Relaxed structures: Sc3Pd12Sn

One point defect at a time was put into Sc3Pd12Sn: Sc vacancy (site 2 of 2); Pd vacancy (site 2 of 5). The perfect cell has 32 atoms. Its lattice was held, and the atoms relaxed.

Sc3Pd12Sn (P4/mmm), relaxed in r2SCAN:
{"group": "P4/mmm", "cell": {"a": 3.988, "c": 15.865}, "sites": [["Pd", "1c", 0.5, 0.5, 0], ["Pd", "1d", 0.5, 0.5, 0.5], ["Pd", "2h", 0.5, 0.5, 0.25], ["Pd", "4i", 0, 0.5, 0.1246], ["Pd", "4i", 0, 0.5, 0.3742], ["Sc", "1a", 0, 0, 0], ["Sc", "2g", 0, 0, 0.2486], ["Sn", "1b", 0, 0, 0.5]]}

Sc3Pd12Sn (P4/mmm), relaxed in PBEsol:
{"group": "P4/mmm", "cell": {"a": 3.955, "c": 15.765}, "sites": [["Pd", "1c", 0.5, 0.5, 0], ["Pd", "1d", 0.5, 0.5, 0.5], ["Pd", "2h", 0.5, 0.5, 0.2499], ["Pd", "4i", 0, 0.5, 0.1244], ["Pd", "4i", 0, 0.5, 0.3739], ["Sc", "1a", 0, 0, 0], ["Sc", "2g", 0, 0, 0.2483], ["Sn", "1b", 0, 0, 0.5]]}

Sc3Pd12Sn (P4/mmm), relaxed in r2SCAN+D3(BJ)-ATM:
{"group": "P4/mmm", "cell": {"a": 3.977, "c": 15.814}, "sites": [["Pd", "1c", 0.5, 0.5, 0], ["Pd", "1d", 0.5, 0.5, 0.5], ["Pd", "2h", 0.5, 0.5, 0.25], ["Pd", "4i", 0, 0.5, 0.1246], ["Pd", "4i", 0, 0.5, 0.3742], ["Sc", "1a", 0, 0, 0], ["Sc", "2g", 0, 0, 0.2486], ["Sn", "1b", 0, 0, 0.5]]}

A neutral Sc vacancy (site 2 of 2) in Sc3Pd12Sn (P4/mmm), 32-atom cell, relaxed in r2SCAN:
{"group": "I4mm", "cell": {"a": 5.64, "c": 31.729}, "sites": [["Pd", "4b", 0, 0.5, 0.1245], ["Pd", "4b", 0, 0.5, 0.2513], ["Pd", "4b", 0, 0.5, 0.3755], ["Pd", "4b", 0, 0.5, 0.4985], ["Pd", "8c", 0.2454, 0.2454, 0.9357], ["Pd", "8c", 0.2461, 0.2461, 0.8149], ["Pd", "8c", 0.2475, 0.2475, 0.1877], ["Pd", "8c", 0.2494, 0.2494, 0.5614], ["Sc", "2a", 0, 0, 0.0001], ["Sc", "2a", 0, 0, 0.1237], ["Sc", "2a", 0, 0, 0.3751], ["Sc", "2a", 0, 0, 0.4956], ["Sc", "2a", 0, 0, 0.6258], ["Sn", "2a", 0, 0, 0.2557], ["Sn", "2a", 0, 0, 0.7496]]}

A neutral Sc vacancy (site 2 of 2) in Sc3Pd12Sn (P4/mmm), 32-atom cell, relaxed in PBEsol:
{"group": "I4mm", "cell": {"a": 5.593, "c": 31.531}, "sites": [["Pd", "4b", 0, 0.5, 0.1246], ["Pd", "4b", 0, 0.5, 0.2514], ["Pd", "4b", 0, 0.5, 0.3755], ["Pd", "4b", 0, 0.5, 0.4985], ["Pd", "8c", 0.2454, 0.2454, 0.9356], ["Pd", "8c", 0.2462, 0.2462, 0.8152], ["Pd", "8c", 0.2479, 0.2479, 0.1877], ["Pd", "8c", 0.2495, 0.2495, 0.5613], ["Sc", "2a", 0, 0, 0.1237], ["Sc", "2a", 0, 0, 0.3753], ["Sc", "2a", 0, 0, 0.496], ["Sc", "2a", 0, 0, 0.6254], ["Sc", "2a", 0, 0, 0.9999], ["Sn", "2a", 0, 0, 0.255], ["Sn", "2a", 0, 0, 0.7499]]}

A neutral Sc vacancy (site 2 of 2) in Sc3Pd12Sn (P4/mmm), 32-atom cell, relaxed in r2SCAN+D3(BJ)-ATM:
{"group": "I4mm", "cell": {"a": 5.624, "c": 31.629}, "sites": [["Pd", "4b", 0, 0.5, 0.1246], ["Pd", "4b", 0, 0.5, 0.2514], ["Pd", "4b", 0, 0.5, 0.3755], ["Pd", "4b", 0, 0.5, 0.4985], ["Pd", "8c", 0.2452, 0.2452, 0.9356], ["Pd", "8c", 0.2459, 0.2459, 0.815], ["Pd", "8c", 0.2475, 0.2475, 0.1877], ["Pd", "8c", 0.2494, 0.2494, 0.5614], ["Sc", "2a", 0, 0, 0.0001], ["Sc", "2a", 0, 0, 0.1237], ["Sc", "2a", 0, 0, 0.3751], ["Sc", "2a", 0, 0, 0.4956], ["Sc", "2a", 0, 0, 0.6257], ["Sn", "2a", 0, 0, 0.2556], ["Sn", "2a", 0, 0, 0.7496]]}

A neutral Pd vacancy (site 2 of 5) in Sc3Pd12Sn (P4/mmm), 32-atom cell, relaxed in r2SCAN:
{"group": "I4/mmm", "cell": {"a": 5.64, "c": 31.729}, "sites": [["Pd", "2a", 0, 0, 0], ["Pd", "4e", 0, 0, 0.1238], ["Pd", "4e", 0, 0, 0.2501], ["Pd", "4e", 0, 0, 0.3764], ["Pd", "16m", 0.2476, 0.2476, 0.4392], ["Pd", "16m", 0.2499, 0.2499, 0.1871], ["Sc", "4d", 0, 0.5, 0.25], ["Sc", "8g", 0, 0.5, 0.1252], ["Sn", "4c", 0, 0.5, 0]]}

A neutral Pd vacancy (site 2 of 5) in Sc3Pd12Sn (P4/mmm), 32-atom cell, relaxed in PBEsol:
{"group": "I4/mmm", "cell": {"a": 5.593, "c": 31.531}, "sites": [["Pd", "2a", 0, 0, 0], ["Pd", "4e", 0, 0, 0.124], ["Pd", "4e", 0, 0, 0.2502], ["Pd", "4e", 0, 0, 0.3763], ["Pd", "16m", 0.2479, 0.2479, 0.4389], ["Pd", "16m", 0.2498, 0.2498, 0.1872], ["Sc", "4d", 0, 0.5, 0.25], ["Sc", "8g", 0, 0.5, 0.1253], ["Sn", "4c", 0, 0.5, 0]]}

A neutral Pd vacancy (site 2 of 5) in Sc3Pd12Sn (P4/mmm), 32-atom cell, relaxed in r2SCAN+D3(BJ)-ATM:
{"group": "I4/mmm", "cell": {"a": 5.624, "c": 31.629}, "sites": [["Pd", "2a", 0, 0, 0], ["Pd", "4e", 0, 0, 0.1237], ["Pd", "4e", 0, 0, 0.2501], ["Pd", "4e", 0, 0, 0.3764], ["Pd", "16m", 0.2474, 0.2474, 0.4393], ["Pd", "16m", 0.2499, 0.2499, 0.1871], ["Sc", "4d", 0, 0.5, 0.25], ["Sc", "8g", 0, 0.5, 0.1251], ["Sn", "4c", 0, 0.5, 0]]}
